Relaxed structures from a DFT study of La on Ge's site in GeTe (R3m)

They can include metastable forms and reference structures, such as a clean host or a free molecule. Learned potentials proposed many of the starting structures, and made any amorphous part.

A periodic cell (Ge24LaTe25, charge +1), relaxed in r2SCAN+rVV10:
50
Lattice="0 0 -10.8076 10.4285 6.0209 -3.6025 0 -12.0418 -3.6025" pbc="T T T"
Ge 8.285 -4.851 -14.431
Ge 10.379 -1.156 -14.429
Te 4.168 -2.388 -12.97
Te 0.052 -9.514 -12.856
Te 2.123 -6.007 -12.928
Te 6.236 -6.023 -12.92
Te 8.343 -2.386 -12.939
Te 6.281 1.218 -12.948
Te 8.273 4.773 -12.783
Ge 10.425 -3.606 -10.952
Ge 4.167 -7.254 -10.866
Ge 6.115 -3.554 -10.935
Ge 8.314 -0.03 -10.866
Ge 2.086 -3.627 -10.825
Ge 4.184 -0.017 -10.807
Ge 6.217 3.587 -10.837
Ge 10.371 3.582 -10.832
Te 8.272 -4.752 -9.493
Te 2.115 -8.408 -9.317
Te 0.037 -4.776 -9.302
Te 4.194 -4.81 -9.332
Te 2.223 -1.226 -9.257
Te 6.288 -1.183 -9.325
Te 4.169 2.402 -9.273
Te 8.335 2.389 -9.32
Ge 8.316 4.8 -7.364
Ge 2.079 -6.043 -7.251
Ge 10.412 1.051 -7.333
Ge 6.238 1.209 -7.263
Ge 6.22 -6.034 -7.204
Ge 4.194 -2.479 -7.23
Ge 8.334 -2.41 -7.222
Ge 2.11 1.213 -7.223
Te 0.024 -7.242 -5.763
Te 4.197 -7.22 -5.743
Te 2.111 -3.628 -5.739
Te 6.312 -3.609 -5.7
Te 0.009 0.003 -5.726
Te 4.211 0.007 -5.715
Te 8.364 0.009 -5.73
Te 6.295 3.631 -5.736
La 10.409 6.003 -4.012
Ge 4.277 2.463 -3.803
Ge 4.132 -4.834 -3.666
Ge 2.089 -1.212 -3.747
Ge 2.08 -8.416 -3.596
Ge 6.233 -1.206 -3.645
Ge 8.319 2.378 -3.603
Te 0.021 -2.506 -2.287
Te 2.161 1.247 -2.264

A periodic cell (Ge24LaTe25, charge -1), relaxed in r2SCAN+rVV10:
50
Lattice="0 0 -10.8076 10.4285 6.0209 -3.6025 0 -12.0418 -3.6025" pbc="T T T"
Ge 8.294 -4.825 -14.479
Ge 10.412 -1.097 -14.545
Te 2.088 -6.008 -12.862
Te 6.23 -6.018 -12.888
Te 4.149 -2.405 -12.903
Te 8.317 -2.387 -12.88
Te 6.279 1.203 -12.915
Te 0.032 -9.511 -12.832
Te 8.282 4.776 -12.73
Ge 6.186 -3.506 -11.021
Ge 8.364 -0.008 -10.985
Ge 4.182 -7.23 -10.915
Ge 2.137 -3.603 -10.943
Ge 4.227 -0.057 -10.857
Ge 10.409 3.572 -10.879
Ge 6.231 3.59 -10.848
Te 8.273 -4.736 -9.449
Te 2.106 -8.401 -9.293
Te 4.171 -4.821 -9.263
Te 6.267 -1.214 -9.255
Te 10.426 -1.223 -9.303
Te 4.168 2.401 -9.264
Te 8.332 2.376 -9.284
Te 0.007 -4.809 -9.235
Te 2.209 -1.251 -9.219
Ge 0.018 -9.587 -7.378
Ge 4.256 -2.475 -7.351
Ge 8.335 4.808 -7.395
Ge 2.132 -5.989 -7.34
Ge 6.2 -5.983 -7.251
Ge 8.373 -2.375 -7.331
Ge 6.266 1.206 -7.317
Ge 2.135 1.223 -7.242
Te 4.186 -7.209 -5.717
Te 2.091 -3.656 -5.669
Te 0.016 0.007 -5.708
Te 4.207 -0.006 -5.688
Te 8.334 -0.004 -5.655
Te 6.299 3.63 -5.726
Te 6.273 -3.612 -5.637
La 10.397 5.993 -3.955
Ge 4.254 2.45 -3.856
Ge 0.059 -4.928 -3.817
Ge 4.173 -4.798 -3.773
Ge 2.134 -1.216 -3.781
Ge 6.313 -1.182 -3.74
Ge 8.354 2.334 -3.651
Ge 2.064 -8.361 -3.646
Te 0.032 -2.511 -2.236
Te 2.155 1.239 -2.245

A periodic cell (Ge24LaTe25, charge -3), relaxed in r2SCAN+rVV10:
50
Lattice="0 0 -10.8076 10.4285 6.0209 -3.6025 0 -12.0418 -3.6025" pbc="T T T"
Te 10.419 -3.526 -16.34
Ge 8.384 -4.755 -14.537
Te 4.118 -2.421 -12.875
Te 6.197 -6.055 -12.85
Te 2.055 -6.047 -12.837
Te 8.287 -2.419 -12.849
Te 6.219 1.175 -12.829
Te 10.394 1.21 -12.819
Te 8.171 4.713 -12.728
Ge 4.207 -7.213 -10.955
Ge 6.198 -3.53 -11.015
Ge 4.244 0.012 -10.964
Ge 8.364 0.031 -10.954
Ge 0.019 -7.138 -10.923
Ge 2.135 -3.595 -10.939
Ge 6.147 3.545 -10.844
Te 8.208 -4.803 -9.368
Te 10.395 -1.254 -9.273
Te 2.059 -8.445 -9.234
Te 4.131 -4.844 -9.241
Te 6.226 -1.221 -9.233
Te 4.082 2.353 -9.203
Te 8.289 2.365 -9.249
Te 10.396 5.999 -9.24
Te 2.165 -1.263 -9.142
Ge 0.01 -9.616 -7.398
Ge 2.14 -6.014 -7.355
Ge 6.292 1.223 -7.352
Ge 8.38 4.833 -7.429
Ge 6.245 -6.038 -7.322
Ge 0.08 -2.407 -7.331
Ge 4.258 -2.441 -7.322
Ge 8.385 -2.386 -7.335
Ge 2.108 1.212 -7.287
Te 10.374 3.479 -5.77
Te 6.268 3.615 -5.662
Te 4.132 -7.251 -5.624
Te 2.055 -3.662 -5.643
Te 6.245 -3.655 -5.615
Te 4.151 -0.025 -5.63
Te 8.3 -0.027 -5.637
La 10.35 5.97 -3.851
Ge 2.132 -8.382 -3.755
Ge 0.042 -4.921 -3.81
Ge 2.108 -1.207 -3.796
Ge 6.291 -1.171 -3.751
Ge 4.316 2.483 -3.834
Ge 4.214 -4.825 -3.748
Ge 8.325 2.397 -3.719
Te 2.116 1.22 -2.159

A periodic cell (Ge24LaTe25, charge -2, atomic moments summing to 0.5 μB), relaxed in r2SCAN+rVV10:
50
Lattice="0 0 -10.8076 10.4285 6.0209 -3.6025 0 -12.0418 -3.6025" pbc="T T T"
Te 10.42 -3.519 -16.363
Ge 8.369 -4.762 -14.539
Te 2.074 -6.036 -12.857
Te 6.22 -6.035 -12.865
Te 4.14 -2.406 -12.894
Te 8.306 -2.4 -12.866
Te 6.243 1.189 -12.861
Te 10.416 1.215 -12.836
Te 8.226 4.747 -12.739
Ge 6.205 -3.511 -11.023
Ge 4.266 0 -10.96
Ge 8.374 0.026 -10.972
Ge 4.212 -7.211 -10.95
Ge 0.018 -7.131 -10.944
Ge 2.144 -3.589 -10.941
Ge 6.211 3.582 -10.848
Te 8.234 -4.778 -9.395
Te 2.085 -8.421 -9.266
Te 4.157 -4.83 -9.257
Te 6.243 -1.209 -9.254
Te 10.416 -1.234 -9.291
Te 8.314 2.376 -9.264
Te 10.414 6.01 -9.268
Te 2.17 -1.262 -9.162
Te 4.117 2.372 -9.24
Ge 8.398 4.843 -7.461
Ge 0.026 -9.596 -7.399
Ge 2.153 -5.996 -7.352
Ge 6.242 -6 -7.321
Ge 0.063 -2.415 -7.332
Ge 4.262 -2.445 -7.343
Ge 8.392 -2.382 -7.337
Ge 2.148 1.239 -7.298
Ge 6.295 1.223 -7.344
Te 10.414 3.494 -5.794
Te 4.152 -7.233 -5.654
Te 2.078 -3.656 -5.661
Te 4.181 -0.008 -5.663
Te 8.324 -0.013 -5.653
Te 6.277 3.621 -5.681
Te 6.259 -3.636 -5.631
Ge 4.306 2.482 -3.871
La 10.385 5.99 -3.899
Ge 2.137 -8.356 -3.754
Ge 0.061 -4.919 -3.815
Ge 4.212 -4.811 -3.763
Ge 2.131 -1.202 -3.798
Ge 6.312 -1.168 -3.747
Ge 8.359 2.376 -3.718
Te 2.135 1.231 -2.212

A periodic cell (Ge24LaTe25, charge -3), relaxed in r2SCAN+rVV10:
50
Lattice="0 0 -10.8076 10.4285 6.0209 -3.6025 0 -12.0418 -3.6025" pbc="T T T"
Ge 10.401 -1.005 -14.753
Ge 8.31 -4.899 -14.58
Ge 6.127 -8.467 -14.549
Te 8.447 -2.14 -13.137
Te 2.193 -5.983 -12.85
Te 4.207 -2.381 -12.87
Te 6.342 -5.989 -12.792
Te 10.419 -5.967 -12.81
Te 6.272 1.253 -12.822
Te 0.044 -9.509 -12.699
Te 8.324 4.786 -12.701
Ge 9.692 -3.554 -11.22
Ge 4.12 0.013 -11.206
Ge 8.255 0.012 -11.065
Ge 1.974 -10.824 -10.972
Ge 4.046 -7.339 -10.972
Ge 2.002 -3.596 -10.994
Ge 10.394 3.622 -10.968
Ge 6.951 -3.71 -10.949
Te 2.114 -8.404 -9.242
Te 0.04 -4.756 -9.181
Te 10.37 -1.29 -9.2
Te 6.31 -1.228 -9.208
Te 4.167 2.383 -9.2
Te 8.356 2.386 -9.192
Te 4.194 -4.859 -9.109
Te 2.222 -1.287 -9.006
Te 8.097 -4.978 -8.856
Ge 2.151 -5.964 -7.517
Ge 8.255 -2.363 -7.454
Ge 10.392 1.041 -7.501
Ge 6.176 1.148 -7.492
Ge 8.29 4.71 -7.535
Ge 4.236 -2.559 -7.366
Ge 6.12 -6.121 -7.298
Te 8.38 0.073 -5.659
Te 2.144 -3.613 -5.602
Te 4.179 0.032 -5.626
Te 6.317 3.626 -5.619
Te 4.103 -7.261 -5.493
Te 6.278 -3.622 -5.53
Ge 4.191 2.413 -3.999
Ge 4.126 -4.868 -3.864
Ge 6.048 -1.186 -3.865
Ge 8.295 2.388 -3.864
Ge 2.038 -8.395 -3.834
Ge 2.16 -1.317 -3.776
Te 0.048 -2.501 -2.088
Te 2.21 1.256 -2.143
La 0.211 -0.025 -0.13

A periodic cell (Ge49LaTe50, charge +1), relaxed in r2SCAN+rVV10:
100
Lattice="10.4285 -6.0209 -7.205 0 12.0418 -7.205 10.4285 6.0209 7.205" pbc="T T T"
Ge 10.436 3.545 -10.85
Ge 8.319 7.15 -10.835
Ge 12.547 7.148 -10.834
Te 10.428 -1.146 -9.383
Te 8.334 2.455 -9.367
Te 12.528 2.454 -9.367
Te 6.238 6.057 -9.357
Te 10.43 6.057 -9.367
Te 14.618 6.056 -9.355
Te 4.174 9.686 -9.386
Te 8.331 9.682 -9.356
Te 12.526 9.683 -9.356
Te 16.68 9.687 -9.386
Ge 8.377 4.769 -7.266
Ge 12.484 4.769 -7.265
Ge 10.433 8.325 -7.26
Ge 8.344 11.959 -7.253
Ge 12.523 11.961 -7.253
Ge 8.339 -2.38 -7.215
Ge 10.432 1.157 -7.247
Ge 6.277 8.365 -7.248
Ge 14.587 8.364 -7.249
Ge 4.201 11.97 -7.195
Ge 16.666 11.972 -7.196
Te 8.338 0.085 -5.758
Te 12.519 0.084 -5.761
Te 6.255 3.67 -5.78
Te 10.427 3.666 -5.781
Te 14.599 3.67 -5.78
Te 4.183 7.265 -5.778
Te 8.346 7.256 -5.78
Te 12.51 7.256 -5.78
Te 16.676 7.268 -5.78
Te 10.429 10.836 -5.792
Te 6.274 10.876 -5.757
Te 14.585 10.874 -5.758
Te 10.428 -3.437 -5.735
Te 2.146 10.862 -5.656
Te 18.717 10.863 -5.661
Ge 4.336 2.435 -3.768
Ge 16.531 2.437 -3.77
Ge 10.433 13.031 -3.748
Ge 14.601 13.191 -3.652
Ge 6.273 -1.265 -3.638
Ge 14.592 -1.265 -3.641
Ge 10.433 -1.205 -3.582
Ge 8.364 2.38 -3.605
Ge 12.5 2.381 -3.606
Ge 2.091 5.973 -3.644
Ge 6.275 6.006 -3.613
Ge 10.434 5.975 -3.626
Ge 14.596 6.007 -3.613
Ge 18.777 5.976 -3.646
Ge 4.184 9.578 -3.644
Ge 8.338 9.56 -3.62
Ge 12.53 9.56 -3.62
Ge 16.683 9.577 -3.641
Ge 6.262 13.19 -3.65
Te 2.171 1.297 -2.308
Te 18.69 1.297 -2.295
Te 10.426 15.602 -2.339
Te 6.271 1.278 -2.17
Te 14.586 1.279 -2.172
Te 4.191 4.885 -2.185
Te 8.347 4.881 -2.154
Te 12.513 4.883 -2.154
Te 16.67 4.884 -2.183
Te 10.43 8.476 -2.154
Te 8.346 12.073 -2.19
Te 12.512 12.072 -2.19
Te 10.427 1.288 -2.128
Te 6.263 8.473 -2.123
Te 14.597 8.475 -2.124
Ge 6.243 3.554 -0.054
Ge 14.625 3.555 -0.052
Ge 4.17 7.196 -0.055
Ge 16.698 7.196 -0.055
Ge 10.435 10.788 -0.05
Ge 2.1 3.64 -0.013
Ge 10.432 3.568 -0.026
Ge 8.336 7.187 -0.038
Ge 12.529 7.187 -0.036
Ge 6.254 10.781 -0.047
Ge 14.612 10.782 -0.048
Ge 8.324 14.392 -0.02
Ge 12.545 14.392 -0.018
Te 4.17 2.473 1.449
Te 8.321 2.45 1.414
Te 12.537 2.452 1.412
Te 16.69 2.472 1.449
Te 6.243 6.092 1.434
Te 10.429 6.088 1.435
Te 14.615 6.094 1.436
Te 8.352 9.692 1.434
Te 12.508 9.691 1.435
Te 10.428 13.302 1.432
Ge 8.291 4.743 3.466
Ge 12.571 4.741 3.468
Ge 10.43 8.4 3.49
La 10.439 6.052 6.766

A periodic cell (Ge49LaTe50, charge -1), relaxed in r2SCAN+rVV10:
100
Lattice="10.4285 -6.0209 -7.205 0 12.0418 -7.205 10.4285 6.0209 7.205" pbc="T T T"
Ge 10.451 3.546 -10.918
Ge 12.575 7.138 -10.88
Ge 8.323 7.153 -10.914
Te 10.48 -1.14 -9.412
Te 8.36 2.475 -9.414
Te 12.557 2.472 -9.405
Te 6.262 6.08 -9.403
Te 10.45 6.084 -9.408
Te 14.672 6.075 -9.407
Te 4.199 9.704 -9.425
Te 8.333 9.726 -9.399
Te 12.554 9.716 -9.399
Te 16.737 9.689 -9.426
Ge 10.444 1.16 -7.284
Ge 8.374 4.771 -7.319
Ge 12.479 4.782 -7.336
Ge 6.289 8.379 -7.297
Ge 10.422 8.359 -7.323
Ge 14.605 8.373 -7.303
Ge 12.486 11.95 -7.294
Ge 4.248 11.965 -7.256
Te 10.451 -3.399 -5.767
Te 8.338 0.118 -5.805
Te 12.555 0.091 -5.811
Te 6.256 3.708 -5.835
Te 10.451 3.689 -5.814
Te 14.632 3.701 -5.826
Te 4.212 7.274 -5.812
Te 8.37 7.279 -5.818
Te 12.524 7.294 -5.826
Te 16.72 7.283 -5.827
Te 6.339 10.884 -5.767
Te 10.429 10.855 -5.806
Te 14.605 10.901 -5.815
Te 2.195 10.874 -5.683
Te 18.74 10.887 -5.703
Ge 4.316 2.45 -3.966
Ge 10.426 13.025 -3.868
Ge 16.543 2.435 -3.846
Ge 14.636 -1.274 -3.682
Ge 6.244 -1.213 -3.713
Ge 12.509 2.399 -3.663
Ge 2.144 5.944 -3.692
Ge 6.278 5.991 -3.658
Ge 10.434 5.994 -3.673
Ge 14.596 6.026 -3.684
Ge 18.813 5.968 -3.691
Ge 4.213 9.575 -3.688
Ge 8.378 9.592 -3.719
Ge 12.453 9.622 -3.74
Ge 16.685 9.584 -3.686
Ge 6.346 13.156 -3.72
Ge 14.589 13.186 -3.688
Ge 10.424 -1.167 -3.623
Ge 8.28 2.372 -3.643
Te 10.459 15.621 -2.375
Te 2.232 1.31 -2.337
Te 18.738 1.325 -2.336
Te 10.434 1.333 -2.177
Te 14.617 1.304 -2.211
Te 4.242 4.864 -2.179
Te 8.371 4.895 -2.18
Te 12.535 4.912 -2.197
Te 16.691 4.915 -2.231
Te 6.315 8.493 -2.182
Te 10.472 8.504 -2.159
Te 14.582 8.516 -2.184
Te 8.454 12.06 -2.175
Te 12.531 12.095 -2.19
Te 6.302 1.255 -2.09
Ge 8.266 -0.039 -0.228
Ge 10.502 10.765 -0.188
Ge 14.566 10.781 -0.176
Ge 16.674 -0.06 -0.071
Ge 6.282 3.503 -0.134
Ge 2.148 3.614 -0.052
Ge 10.43 3.563 -0.065
Ge 14.624 3.572 -0.116
Ge 18.771 3.656 -0.061
Ge 4.198 7.194 -0.122
Ge 8.361 7.195 -0.077
Ge 12.527 7.245 -0.13
Ge 16.665 7.238 -0.135
Ge 6.3 10.773 -0.093
Ge 8.387 14.375 -0.072
Ge 12.565 14.38 -0.069
Te 8.377 2.442 1.426
Te 4.24 2.46 1.435
Te 12.557 2.477 1.372
Te 16.706 2.502 1.411
Te 6.279 6.11 1.399
Te 10.47 6.114 1.388
Te 14.633 6.135 1.401
Te 8.428 9.717 1.38
Te 10.486 13.296 1.411
Te 12.618 9.671 1.478
Ge 8.33 4.745 3.409
Ge 12.586 4.752 3.421
Ge 10.481 8.4 3.432
La 10.497 6.09 6.741

A periodic cell (Ge49LaTe50, charge -2, atomic moments summing to 0.4 μB), relaxed in r2SCAN+rVV10:
100
Lattice="10.4285 -6.0209 -7.205 0 12.0418 -7.205 10.4285 6.0209 7.205" pbc="T T T"
Ge 10.463 3.54 -10.849
Ge 8.324 7.141 -10.834
Ge 12.595 7.135 -10.825
Te 10.476 -1.14 -9.331
Te 8.359 2.48 -9.33
Te 12.563 2.477 -9.324
Te 6.253 6.079 -9.319
Te 10.457 6.085 -9.333
Te 14.676 6.077 -9.328
Te 4.202 9.7 -9.339
Te 8.342 9.729 -9.322
Te 12.566 9.723 -9.321
Te 16.735 9.693 -9.329
Ge 8.395 4.778 -7.26
Ge 12.507 4.78 -7.264
Ge 10.442 8.367 -7.258
Ge 12.534 11.966 -7.288
Ge 8.341 -2.374 -7.198
Ge 10.46 1.157 -7.216
Ge 2.132 8.351 -7.204
Ge 6.298 8.386 -7.223
Ge 14.621 8.377 -7.226
Ge 4.267 11.971 -7.205
Ge 16.667 11.982 -7.196
Te 6.263 3.708 -5.757
Te 10.463 -3.388 -5.694
Te 8.341 0.115 -5.737
Te 12.569 0.101 -5.731
Te 10.457 3.696 -5.736
Te 14.645 3.706 -5.74
Te 4.213 7.276 -5.734
Te 8.38 7.289 -5.742
Te 12.53 7.296 -5.746
Te 16.72 7.277 -5.741
Te 6.35 10.894 -5.685
Te 10.442 10.869 -5.74
Te 14.588 10.903 -5.711
Te 2.207 10.884 -5.606
Te 18.724 10.891 -5.61
Ge 4.316 2.448 -3.894
Ge 16.581 2.428 -3.819
Ge 10.438 13.011 -3.801
Ge 8.414 9.618 -3.68
Ge 12.454 9.63 -3.684
Ge 14.659 -1.26 -3.615
Ge 6.255 -1.224 -3.64
Ge 10.447 -1.153 -3.55
Ge 8.305 2.38 -3.59
Ge 12.549 2.389 -3.6
Ge 2.148 5.945 -3.621
Ge 6.295 5.994 -3.598
Ge 10.446 5.992 -3.611
Ge 14.605 6.015 -3.605
Ge 18.805 5.955 -3.614
Ge 4.229 9.577 -3.617
Ge 16.683 9.581 -3.613
Ge 6.371 13.155 -3.64
Ge 14.571 13.172 -3.62
Te 10.468 15.613 -2.284
Te 2.225 1.305 -2.237
Te 18.73 1.309 -2.237
Te 10.448 1.34 -2.101
Te 14.613 1.292 -2.094
Te 4.251 4.88 -2.106
Te 8.375 4.9 -2.107
Te 12.533 4.909 -2.112
Te 16.684 4.9 -2.135
Te 6.33 8.501 -2.108
Te 10.464 8.505 -2.071
Te 14.577 8.516 -2.108
Te 8.449 12.055 -2.059
Te 12.507 12.077 -2.083
Te 6.311 1.266 -2.033
Ge 8.299 -0.043 -0.154
Ge 6.303 3.502 -0.072
Ge 14.62 3.545 -0.06
Ge 4.235 7.208 -0.057
Ge 12.523 7.244 -0.056
Ge 16.667 7.229 -0.071
Ge 10.481 10.749 -0.128
Ge 6.33 10.767 -0.056
Ge 14.562 10.774 -0.094
Ge 2.17 3.623 0.013
Ge 10.448 3.557 0.014
Ge 8.378 7.21 -0.022
Ge 8.387 14.366 0.006
Te 8.381 2.439 1.508
Te 4.252 2.466 1.516
Te 12.55 2.463 1.476
Te 16.69 2.497 1.503
Te 6.288 6.118 1.484
Te 10.466 6.11 1.475
Te 14.627 6.132 1.481
Te 8.39 9.699 1.506
Te 10.48 13.286 1.506
Te 12.598 9.675 1.562
Ge 8.343 4.737 3.497
Ge 12.592 4.744 3.493
Ge 10.479 8.387 3.512
La 10.479 6.08 6.84

A periodic cell (Ge49LaTe50, charge +1), relaxed in r2SCAN+rVV10:
100
Lattice="10.4285 -6.0209 -7.205 0 12.0418 -7.205 10.4285 6.0209 7.205" pbc="T T T"
Ge 10.431 3.589 -10.839
Ge 8.337 7.229 -10.834
Ge 12.526 7.229 -10.834
Te 10.432 -1.198 -9.386
Te 8.342 2.404 -9.37
Te 12.522 2.404 -9.37
Te 6.25 6.018 -9.368
Te 10.431 6.022 -9.377
Te 14.613 6.018 -9.368
Te 4.179 9.632 -9.393
Te 16.685 9.632 -9.391
Te 8.342 9.651 -9.365
Te 12.518 9.65 -9.365
Ge 8.373 4.833 -7.26
Ge 12.49 4.831 -7.259
Ge 10.43 8.374 -7.258
Ge 8.345 -2.361 -7.212
Ge 12.517 -2.361 -7.211
Ge 10.434 1.226 -7.244
Ge 2.123 8.411 -7.209
Ge 6.268 8.419 -7.244
Ge 14.594 8.419 -7.245
Ge 18.739 8.412 -7.208
Ge 4.21 12.022 -7.21
Ge 16.652 12.021 -7.21
Te 8.342 0.034 -5.771
Te 12.523 0.034 -5.768
Te 6.277 3.631 -5.792
Te 10.431 3.627 -5.783
Te 14.59 3.63 -5.792
Te 4.193 7.213 -5.765
Te 8.35 7.215 -5.782
Te 12.514 7.216 -5.784
Te 16.67 7.213 -5.764
Te 6.282 10.824 -5.765
Te 10.431 10.809 -5.792
Te 14.581 10.824 -5.766
Te 10.431 -3.513 -5.694
Te 2.171 10.797 -5.694
Te 18.693 10.798 -5.694
Ge 16.534 2.502 -3.751
Ge 10.43 13.056 -3.756
Ge 4.329 2.503 -3.75
Ge 6.269 -1.201 -3.643
Ge 10.43 -1.169 -3.623
Ge 14.594 -1.203 -3.641
Ge 8.367 2.428 -3.617
Ge 12.495 2.427 -3.617
Ge 2.09 6.025 -3.638
Ge 6.278 6.04 -3.615
Ge 10.43 6.031 -3.619
Ge 14.583 6.04 -3.615
Ge 18.773 6.025 -3.639
Ge 4.196 9.619 -3.623
Ge 8.338 9.609 -3.616
Ge 12.523 9.608 -3.616
Ge 16.667 9.62 -3.625
Ge 6.253 13.239 -3.639
Ge 14.611 13.239 -3.64
Te 2.182 1.254 -2.312
Te 18.677 1.256 -2.314
Te 10.431 15.544 -2.31
Te 6.279 1.225 -2.183
Te 14.584 1.223 -2.184
Te 4.194 4.836 -2.18
Te 8.352 4.831 -2.153
Te 12.509 4.832 -2.153
Te 16.67 4.836 -2.182
Te 10.43 8.429 -2.152
Te 8.345 12.016 -2.182
Te 12.516 12.017 -2.183
Te 10.431 1.237 -2.135
Te 6.278 8.422 -2.135
Te 14.587 8.423 -2.136
Ge 8.351 -0.018 -0.04
Ge 12.509 -0.019 -0.041
Ge 6.249 3.611 -0.041
Ge 10.43 3.612 -0.034
Ge 14.611 3.611 -0.043
Ge 4.174 7.239 -0.04
Ge 8.345 7.234 -0.035
Ge 12.516 7.234 -0.035
Ge 16.691 7.241 -0.041
Ge 6.254 10.838 -0.043
Ge 14.609 10.838 -0.041
Ge 10.43 10.851 -0.041
Te 4.172 2.411 1.44
Te 8.341 2.411 1.421
Te 12.521 2.411 1.42
Te 16.689 2.413 1.439
Te 6.259 6.025 1.422
Te 10.43 6.023 1.425
Te 14.604 6.026 1.42
Te 8.347 9.65 1.423
Te 12.514 9.65 1.423
Te 10.432 13.249 1.441
Ge 8.306 4.781 3.487
Ge 12.556 4.782 3.485
Ge 10.431 8.474 3.493
La 10.427 6.035 6.773

A periodic cell (Ge24LaTe25, charge +1), relaxed in HSE06:
50
Lattice="0 0 -10.8076 10.4285 6.0209 -3.6025 0 -12.0418 -3.6025" pbc="T T T"
Ge 2.081 -8.417 -14.397
Ge 8.291 -4.854 -14.431
Ge 10.388 -1.165 -14.428
Ge 8.32 2.381 -14.401
Te 4.163 -2.386 -12.976
Te 8.346 -2.391 -12.951
Te 6.281 1.218 -12.956
Te 0.052 -9.522 -12.868
Te 2.121 -6.01 -12.934
Te 6.239 -6.024 -12.93
Te 8.276 4.774 -12.799
Ge 4.168 -7.255 -10.855
Ge 10.425 -3.618 -10.943
Ge 6.11 -3.549 -10.934
Ge 8.319 -0.031 -10.862
Ge 2.088 -3.623 -10.812
Ge 4.185 -0.016 -10.794
Ge 6.221 3.588 -10.83
Ge 10.372 3.581 -10.828
Te 8.268 -4.754 -9.497
Te 2.116 -8.413 -9.322
Te 0.032 -4.782 -9.307
Te 4.19 -4.809 -9.34
Te 2.209 -1.219 -9.267
Te 6.289 -1.185 -9.331
Te 4.17 2.405 -9.278
Te 8.334 2.389 -9.327
Ge 8.325 4.804 -7.36
Ge 10.414 1.04 -7.332
Ge 6.234 1.212 -7.252
Ge 2.074 -6.04 -7.242
Ge 6.226 -6.032 -7.195
Ge 4.188 -2.47 -7.225
Ge 8.339 -2.408 -7.21
Ge 2.11 1.216 -7.222
Te 0.017 -7.248 -5.772
Te 4.197 -7.217 -5.751
Te 2.105 -3.622 -5.747
Te 6.308 -3.607 -5.704
Te 0.01 0.001 -5.735
Te 4.204 0.012 -5.721
Te 8.364 0.005 -5.738
Te 6.293 3.63 -5.748
La 10.415 6.011 -3.978
Ge 4.287 2.471 -3.795
Ge 4.133 -4.827 -3.658
Ge 2.083 -1.209 -3.74
Ge 6.237 -1.209 -3.64
Te 0.02 -2.51 -2.293
Te 2.163 1.244 -2.269

A periodic cell (Ge24LaTe25, charge -1), relaxed in HSE06:
50
Lattice="0 0 -10.8076 10.4285 6.0209 -3.6025 0 -12.0418 -3.6025" pbc="T T T"
Ge 10.42 -1.108 -14.531
Ge 2.076 -8.38 -14.386
Ge 8.291 -4.819 -14.431
Ge 8.35 2.362 -14.384
Te 6.273 1.2 -12.963
Te 0.032 -9.522 -12.871
Te 2.064 -6.015 -12.877
Te 6.22 -6.018 -12.931
Te 4.14 -2.418 -12.926
Te 8.285 -2.401 -12.892
Te 10.422 1.194 -12.857
Te 8.283 4.779 -12.777
Ge 6.157 -3.473 -11.031
Ge 8.397 -0.02 -10.956
Ge 4.181 -7.22 -10.855
Ge 2.184 -3.605 -10.906
Ge 4.211 -0.041 -10.782
Ge 6.24 3.597 -10.831
Ge 10.407 3.563 -10.829
Te 8.268 -4.75 -9.501
Te 2.103 -8.405 -9.332
Te 4.146 -4.824 -9.267
Te 2.196 -1.239 -9.266
Te 6.248 -1.234 -9.267
Te 10.411 -1.23 -9.331
Te 4.168 2.402 -9.273
Te 8.328 2.369 -9.326
Ge 8.372 4.828 -7.386
Ge 0.017 -9.605 -7.342
Ge 2.146 -5.965 -7.345
Ge 4.254 -2.465 -7.335
Ge 8.398 -2.332 -7.294
Ge 6.271 1.202 -7.253
Ge 6.227 -5.996 -7.181
Ge 2.149 1.235 -7.233
Te 4.182 -7.212 -5.762
Te 6.296 3.631 -5.757
Te 2.059 -3.675 -5.68
Te 6.254 -3.613 -5.659
Te 0.01 0.001 -5.736
Te 4.201 -0.005 -5.727
Te 8.32 -0.025 -5.657
La 10.401 6.002 -3.982
Ge 0.076 -4.978 -3.835
Ge 4.309 2.483 -3.834
Ge 4.18 -4.766 -3.743
Ge 2.123 -1.211 -3.74
Ge 6.342 -1.181 -3.749
Te 0.02 -2.517 -2.296
Te 2.16 1.244 -2.267

A periodic cell (Ge24LaTe25, net moment 1 μB), relaxed in HSE06:
50
Lattice="0 0 -10.8076 10.4285 6.0209 -3.6025 0 -12.0418 -3.6025" pbc="T T T"
Ge 10.378 -1.152 -14.467
Ge 8.287 -4.846 -14.439
Ge 8.327 2.356 -14.395
Te 0.038 -9.525 -12.867
Te 2.099 -6.012 -12.905
Te 6.229 -6.027 -12.923
Te 4.159 -2.404 -12.943
Te 8.313 -2.406 -12.913
Te 6.271 1.195 -12.95
Te 8.276 4.766 -12.79
Ge 6.118 -3.525 -10.976
Ge 4.167 -7.247 -10.858
Ge 2.135 -3.624 -10.852
Ge 10.426 -3.601 -10.945
Ge 8.34 -0.036 -10.896
Ge 4.199 -0.044 -10.795
Ge 6.224 3.583 -10.83
Ge 10.386 3.568 -10.84
Te 8.266 -4.757 -9.486
Te 2.105 -8.415 -9.322
Te 0.021 -4.804 -9.282
Te 4.173 -4.83 -9.29
Te 2.204 -1.242 -9.259
Te 6.275 -1.213 -9.296
Te 4.165 2.394 -9.275
Te 8.331 2.372 -9.318
Ge 8.334 4.802 -7.361
Ge 2.104 -6.008 -7.295
Ge 4.2 -2.486 -7.27
Ge 6.248 1.199 -7.258
Ge 6.213 -6.022 -7.19
Ge 8.361 -2.371 -7.243
Ge 2.116 1.213 -7.222
Te 0.006 -7.248 -5.745
Te 4.181 -7.221 -5.749
Te 2.078 -3.655 -5.701
Te 6.289 -3.612 -5.685
Te 0.007 -0.007 -5.727
Te 4.2 -0.007 -5.719
Te 8.338 -0.007 -5.681
Te 6.288 3.62 -5.745
La 10.406 5.995 -3.977
Ge 0.017 -4.986 -3.78
Ge 4.284 2.465 -3.808
Ge 4.141 -4.809 -3.686
Ge 2.106 -1.223 -3.743
Ge 6.287 -1.201 -3.701
Ge 2.068 -8.399 -3.588
Te 0.019 -2.521 -2.28
Te 2.153 1.232 -2.258
